Relaxed structures: BaIrF6

In BaIrF6, every Ir atom was replaced by Ti, Ru or Rh. Each began in the structure of BaIrF6, and the atoms and the lattice relaxed within its symmetry.

BaTiF6 (R-3m), relaxed in r2SCAN (VASP):
{"group": "R-3m", "cell": {"a": 7.396, "c": 7.224}, "sites": [["Ba", "3a", 0, 0, 0], ["F", "18h", 0.0998, 0.5499, 0.3234], ["Ti", "3b", 0, 0, 0.5]]}

BaTiF6 (R-3m), relaxed in PBEsol (VASP):
{"group": "R-3m", "cell": {"a": 7.372, "c": 7.174}, "sites": [["Ba", "3a", 0, 0, 0], ["F", "18h", 0.0994, 0.5497, 0.3243], ["Ti", "3b", 0, 0, 0.5]]}

BaRuF6 (R-3m), spin-polarized, relaxed in PBEsol (VASP):
{"group": "R-3m", "cell": {"a": 7.444, "c": 7.158}, "sites": [["Ba", "3a", 0, 0, 0], ["F", "18h", 0.0963, 0.5481, 0.3297], ["Ru", "3b", 0, 0, 0.5]]}

BaRhF6 (R-3m), spin-polarized, relaxed in r2SCAN (VASP):
{"group": "R-3m", "cell": {"a": 7.455, "c": 7.183}, "sites": [["Ba", "3a", 0, 0, 0], ["F", "18h", 0.0968, 0.5484, 0.3287], ["Rh", "3b", 0, 0, 0.5]]}

BaRhF6 (R-3m), spin-polarized, relaxed in PBEsol (VASP):
{"group": "R-3m", "cell": {"a": 7.428, "c": 7.133}, "sites": [["Ba", "3a", 0, 0, 0], ["F", "18h", 0.0972, 0.5486, 0.3303], ["Rh", "3b", 0, 0, 0.5]]}
